LiZrNO (P-6m2)

The starting structure is a calculated one from the Alexandria database (agm005196447).

Structure relaxed by r2SCAN in the program VASP. Also run on that structure: the hybrid HSE06 (Quantum ESPRESSO).

Computing times, on virtual CPUs of a shared Intel Xeon server
Method | k-points | One run
r2SCAN (VASP) | 10×10×7 | not given
MS2 (GPAW) | 10×10×7 | 2.7 min on 2 CPUs
TASK (VASP) | 10×10×7 | not given
HSE06 (Quantum ESPRESSO) | 5×5×4 | not given
DD-RSH-CAM (VASP) | 5×5×4 | not given
RPA@r2SCAN (VASP) | n/a | not given
One run is the wall time to compute the 4-atom cell from scratch, at fixed geometry with those k-points, plus any analysis of its bands, orbitals and charges, which differs between methods. One run of DD-RSH-CAM (VASP) leaves out the run for its permittivity. The RPA's time for a cell covers about twenty starts of its program, on the primitive cell and several k-meshes, which count as one run.

The HSE06 k-mesh misses a band edge, which was reached by a step of 0.57 eV along the r2SCAN bands. A mobility here is the drift mobility that phonons alone allow, with no impurities, defects or alloy disorder; a Hall mobility can be 0.6 to 2 times that. It is from the Boltzmann equation at the r2SCAN geometry, with bands fitted to a separate HSE06 run and spin–orbit coupling added. The phonons and couplings are PBEsol's, as the program for them takes no meta-GGA. The phonons are adjusted to match the speeds of sound and zone-centre vibrations of r2SCAN (VASP), and PBEsol's permittivity is lowered by a rule tuned to measured ones. In tests with r2SCAN the mobility was 0.7 to 1.2 times the highest measured one for the purest crystals (Si, Ge, GaAs and InP). Across 33 crystals this ratio was typically 1.3, as it was with PBEsol, and between 0.8 and 5 in four cases out of five. A change of under about 10% can be numerical.

The crystal is hexagonal (P-6m2). Its primitive cell in POSCAR format:
LiZrNO
1.0
3.6494 0 0
-1.8247 3.1605 0
0 0 4.2313
Li N O Zr
1 1 1 1
Direct
0 0 0
0 0 0.5
0.3333 0.6667 0
0.3333 0.6667 0.5

Method | Band gap (eV) | Formation energy (eV/atom) | Volume per atom (Å³) | Electron mobility at 300 K (mean over directions), in cm²/(V s)
r2SCAN | 1.92 | −2.326 | 12.20 | 92.7
HSE06 | 2.66 | n/a | n/a | n/a

In r2SCAN the gap is indirect; the valence edge is mainly O p and N p; the conduction edge is mainly Zr d.

At 0 K, r2SCAN finds no imaginary vibration at the zone centre. The RPA's numerical error is about 5 meV per atom in a crystal with a clear gap and 15 in one without, or at times three times that, so it doesn't resolve smaller differences. In RPA@r2SCAN (VASP), at the r2SCAN geometry, this crystal's formation energy from the elements is −2.167 eV/atom.